Orthorhombic ZrNbNiSi3 from first principles

ZrNbNiSi3 was derived from ZrTiNiSi3 (Amm2; itself made from TiSi2 by substitution) by replacing Ti by Nb.

Structure relaxed by r2SCAN in a DFT program. Relaxed separately: the hybrid HSE06, PBEsol and the machine-learned potential PET-OMat-S.

Computing times, on virtual CPUs of a shared AMD EPYC server
Method | k-points | One run
r2SCAN | 9×10×9 | 90 s on 1 CPU
PBEsol | 9×10×9 | 67 s on 1 CPU
r2SCAN (second run) | 9×10×9 | 58 s on 1 CPU
HSE06 | 7×8×7 | 83 s on 4 CPUs
PET-OMat-S | n/a | under 1 s on 1 CPU
One run is the wall time to compute the 6-atom cell from scratch, at fixed geometry with those k-points, plus any analysis of its bands, orbitals and charges, which differs between methods.

The properties listed below are for a state with no moment on Ni. HSE06 tends to make a metal's bands too wide and its moments too large, so a GGA is often nearer to measurement. The density of states is a broadened average over interpolated bands, and can be 20% or more from the value at the Fermi level itself.

Property | Method and value
Formation energy (eV/atom) | r2SCAN gives −0.490, HSE06 gives −0.527, PBEsol gives −0.569, PET-OMat-S gives −0.498
Volume per atom (Å³) | r2SCAN gives 15.56, HSE06 gives 15.41, PBEsol gives 15.21, PET-OMat-S gives 15.66
Bulk modulus (GPa) | PBEsol gives 151, PET-OMat-S gives 136
Density of states at E_F (states/eV per atom) | r2SCAN gives 0.49, HSE06 gives 0.31, PBEsol gives 0.52
Shear modulus (GPa) | PBEsol gives 75, PET-OMat-S gives 73
Debye temperature from elasticity (K) | PBEsol gives 475, PET-OMat-S gives 471

It has no band gap in r2SCAN, and the states at the Fermi level are mainly Nb d, Ni d and Zr d. It has none in HSE06 either.

At 0 K, r2SCAN finds no imaginary vibration at the zone centre.

data_ZrNbNiSi3
_symmetry_space_group_name_H-M 'Amm2'
_symmetry_Int_Tables_number 38
_cell_length_a 3.647
_cell_length_b 3.73
_cell_length_c 13.722
_cell_angle_alpha 90
_cell_angle_beta 90
_cell_angle_gamma 90
loop_
_atom_site_label
_atom_site_fract_x
_atom_site_fract_y
_atom_site_fract_z
Si1 0 0 0.4628
Si2 0.5 0 0.2373
Si3 0 0 0.74
Nb1 0 0 0.0985
Ni1 0.5 0 0.5623
Zr1 0.5 0 0.8991